Relaxed structures: ReO2F3

In ReO2F3, one O atom in 16 (site 2 of 2) was replaced by N, S or Cl. All runs used one cell of 48 atoms, in which the atoms and the lattice relaxed.

N substituting for O (site 2 of 2) in ReO2F3 (P21/c), 1 in 16, spin-polarized, relaxed in r2SCAN+rVV10:
48
Lattice="5.3803 4.8518 0.0133 5.3623 -4.8308 -0.0043 -3.4572 -0.0284 -12.1674" pbc="T T T"
O 0.565 0.394 -11.949
O 5.955 0.424 -11.914
O -0.138 -2.093 -10.983
O 5.232 -2.098 -10.994
F 2.406 -2.905 -10.824
F 2.399 1.896 -10.837
Re 0.665 1.325 -10.558
Re 6.058 1.368 -10.533
F 1.729 -0.255 -9.593
F -0.696 0.536 -9.615
F 4.73 0.575 -9.557
F 7.158 -0.19 -9.542
F 1.128 -2.649 -8.659
F 3.527 -1.84 -8.657
F 1.089 2.116 -8.686
F 3.526 2.946 -8.69
Re 2.177 -1.061 -7.697
Re 2.185 3.739 -7.702
F 0.44 -0.509 -7.431
F 5.8 -0.524 -7.43
O 2.961 0.358 -7.28
N 3.017 -4.534 -7.205
O 2.297 -1.975 -6.299
O 2.352 2.885 -6.24
O 5.008 -2.813 -5.864
O 4.998 2.006 -5.863
O 4.315 -0.328 -4.898
O 4.31 4.539 -4.905
F 1.471 0.493 -4.748
F 6.847 0.507 -4.735
Re 5.108 -3.747 -4.48
Re 5.115 1.08 -4.474
F 3.759 -2.984 -3.506
F 6.163 -2.213 -3.494
F 3.764 1.841 -3.499
F 6.162 2.629 -3.487
F 2.566 -0.59 -2.587
F 7.945 -0.576 -2.576
F 0.168 0.198 -2.594
F 5.545 0.206 -2.58
Re 1.22 -1.353 -1.608
Re 6.597 -1.339 -1.597
F 4.866 -1.915 -1.329
F 4.868 2.928 -1.328
O 2.03 2.079 -1.18
O 7.399 2.09 -1.172
O 1.34 -0.427 -0.219
O 6.724 -0.419 -0.204

Cl substituting for O (site 2 of 2) in ReO2F3 (P21/c), 1 in 16, spin-polarized, relaxed in r2SCAN+rVV10:
48
Lattice="5.4242 4.8805 0.0328 5.4493 -4.9098 0.0118 -3.5389 -0.0173 -12.3359" pbc="T T T"
O 0.554 0.423 -12.258
O 5.96 0.385 -12.036
O -0.056 -2.126 -11.15
O -0.17 2.707 -11.194
F 2.358 1.93 -11.015
F 2.437 -3.056 -10.944
Re 0.642 1.289 -10.832
Re 6.105 1.322 -10.656
F -0.698 0.483 -9.891
F 1.712 -0.168 -9.804
F 7.049 -0.255 -9.659
F 4.717 0.65 -9.673
F 3.432 2.99 -8.855
F 1.13 -2.576 -8.819
F 3.517 -1.782 -8.839
F 0.95 2.206 -8.84
Re 2.167 -1.013 -7.866
Re 1.996 3.58 -7.835
F 0.439 -0.438 -7.613
O 2.961 0.416 -7.508
F 5.796 -0.521 -7.447
Cl 3.151 -4.39 -7.338
O 2.303 -1.861 -6.43
O 2.182 2.74 -6.42
O 5.027 -2.918 -5.775
O 5.047 2.014 -5.822
O 4.382 -0.342 -4.904
O 4.4 4.513 -4.806
F 1.491 0.514 -4.737
F 6.915 0.502 -4.72
Re 5.181 1.057 -4.455
Re 5.206 -3.859 -4.399
F 6.243 -2.281 -3.458
F 3.86 -3.135 -3.389
F 3.841 1.79 -3.442
F 6.232 2.608 -3.445
F 2.624 -0.672 -2.59
F 8.035 -0.646 -2.561
F 5.634 0.146 -2.57
F 0.244 0.18 -2.551
Re 1.274 -1.409 -1.596
Re 6.682 -1.394 -1.577
F 4.95 -1.959 -1.297
F 4.954 2.939 -1.29
O 2.021 2.1 -1.17
O 7.474 2.052 -1.135
O 1.416 -0.478 -0.211
O 6.814 -0.47 -0.186

Cl substituting for O (site 2 of 2) in ReO2F3 (P21/c), 1 in 16, spin-polarized, relaxed in rVV10:
48
Lattice="5.4697 4.9563 0.0362 5.4994 -4.991 0.0209 -3.5833 -0.0082 -12.552" pbc="T T T"
O 0.544 0.423 -12.446
O 5.99 0.381 -12.219
O -0.195 2.751 -11.394
O -0.08 -2.161 -11.348
F 2.371 1.971 -11.207
F 2.45 -3.097 -11.139
Re 0.631 1.318 -11.007
Re 6.138 1.347 -10.828
F -0.738 0.504 -10.055
F 1.721 -0.167 -9.966
F 7.106 -0.253 -9.811
F 4.725 0.669 -9.83
F 1.122 -2.617 -8.968
F 3.555 -1.807 -8.982
F 0.935 2.253 -8.99
F 3.468 3.05 -9.007
Re 2.177 -1.026 -8
Re 2.007 3.653 -7.975
F 0.424 -0.438 -7.733
F 5.833 -0.52 -7.554
O 2.987 0.418 -7.619
Cl 3.179 -4.457 -7.444
O 2.311 -1.904 -6.552
O 2.196 2.779 -6.551
O 5.062 -2.956 -5.854
O 5.077 2.058 -5.902
O 4.406 -0.343 -4.997
O 4.429 4.589 -4.899
F 1.51 0.524 -4.833
F 6.975 0.508 -4.811
Re 5.25 -3.922 -4.465
Re 5.217 1.073 -4.525
F 6.306 -2.321 -3.509
F 3.851 1.808 -3.496
F 6.29 2.645 -3.498
F 3.877 -3.196 -3.44
F 2.668 -0.693 -2.639
F 8.126 -0.665 -2.604
F 5.676 0.145 -2.615
F 0.244 0.183 -2.6
Re 1.292 -1.43 -1.627
Re 6.747 -1.415 -1.603
F 4.99 -1.992 -1.303
F 4.992 2.985 -1.298
O 2.048 2.145 -1.181
O 7.548 2.091 -1.139
O 1.44 -0.469 -0.233
O 6.883 -0.46 -0.202
